Relaxed structures: W3MoS7Se

One point defect at a time was put into W3MoS7Se: S vacancy (site 7 of 7); Se vacancy. The perfect cell has 48 atoms. Its lattice was held, and the atoms relaxed.

W3MoS7Se (P3m1), relaxed in PBE+D3(BJ) (GPAW):
{"group": "P3m1", "cell": {"a": 3.166, "c": 24.394}, "sites": [["Mo", "1c", "2/3", "1/3", 0.6295], ["S", "1a", 0, 0, 0.0599], ["S", "1a", 0, 0, 0.1887], ["S", "1a", 0, 0, 0.6929], ["S", "1c", "2/3", "1/3", 0.3081], ["S", "1c", "2/3", "1/3", 0.4369], ["S", "1c", "2/3", "1/3", 0.8118], ["S", "1c", "2/3", "1/3", 0.9406], ["Se", "1a", 0, 0, 0.5587], ["W", "1a", 0, 0, 0.3725], ["W", "1a", 0, 0, 0.8762], ["W", "1c", "2/3", "1/3", 0.1244]]}

A neutral S vacancy (site 7 of 7) in W3MoS7Se (P3m1), 48-atom cell, relaxed in PBE+D3(BJ) (GPAW):
{"group": "P3m1", "cell": {"a": 6.332, "c": 24.394}, "sites": [["Mo", "1b", "1/3", "2/3", 0.6303], ["Mo", "3d", 0.3274, 0.1637, 0.6299], ["S", "1a", 0, 0, 0.0597], ["S", "1a", 0, 0, 0.1885], ["S", "1b", "1/3", "2/3", 0.3081], ["S", "1b", "1/3", "2/3", 0.4369], ["S", "1b", "1/3", "2/3", 0.8113], ["S", "1b", "1/3", "2/3", 0.9401], ["S", "3d", 0, 0.5, 0.0597], ["S", "3d", 0.0014, 0.5007, 0.6931], ["S", "3d", 0.3327, 0.1664, 0.8113], ["S", "3d", 0.3333, 0.1666, 0.437], ["S", "3d", "1/3", "1/6", 0.3081], ["S", "3d", 0.3335, 0.1668, 0.9402], ["S", "3d", 0.5, 0, 0.1885], ["Se", "1a", 0, 0, 0.5595], ["Se", "3d", 0.5023, 0.0047, 0.5599], ["W", "1a", 0, 0, 0.3725], ["W", "1a", 0, 0, 0.8759], ["W", "1b", "1/3", "2/3", 0.1241], ["W", "3d", "1/3", "1/6", 0.1241], ["W", "3d", 0.5, 0, 0.8757], ["W", "3d", 0.5, 0, 0.3725]]}

A neutral Se vacancy in W3MoS7Se (P3m1), 48-atom cell, relaxed in PBE+D3(BJ) (GPAW):
{"group": "P3m1", "cell": {"a": 6.332, "c": 24.394}, "sites": [["Mo", "1b", "1/3", "2/3", 0.6289], ["Mo", "3d", 0.3231, 0.1615, 0.629], ["S", "1a", 0, 0, 0.0601], ["S", "1a", 0, 0, 0.1889], ["S", "1a", 0, 0, 0.6934], ["S", "1b", "1/3", "2/3", 0.3084], ["S", "1b", "1/3", "2/3", 0.4372], ["S", "1b", "1/3", "2/3", 0.8118], ["S", "1b", "1/3", "2/3", 0.9407], ["S", "3d", 0, 0.5, 0.1889], ["S", "3d", 0.3326, 0.1663, 0.4372], ["S", "3d", "1/3", "1/6", 0.9407], ["S", "3d", 0.3334, 0.1667, 0.8119], ["S", "3d", 0.3336, 0.1668, 0.3083], ["S", "3d", 0.5, 0, 0.0601], ["S", "3d", 0.5034, 0.0068, 0.6916], ["Se", "3d", 0.0013, 0.5007, 0.5583], ["W", "1a", 0, 0, 0.3726], ["W", "1a", 0, 0, 0.8763], ["W", "1b", "1/3", "2/3", 0.1245], ["W", "3d", 0.3333, 0.1667, 0.1245], ["W", "3d", 0.5, 0, 0.8763], ["W", "3d", 0.5, 0.0001, 0.3728]]}
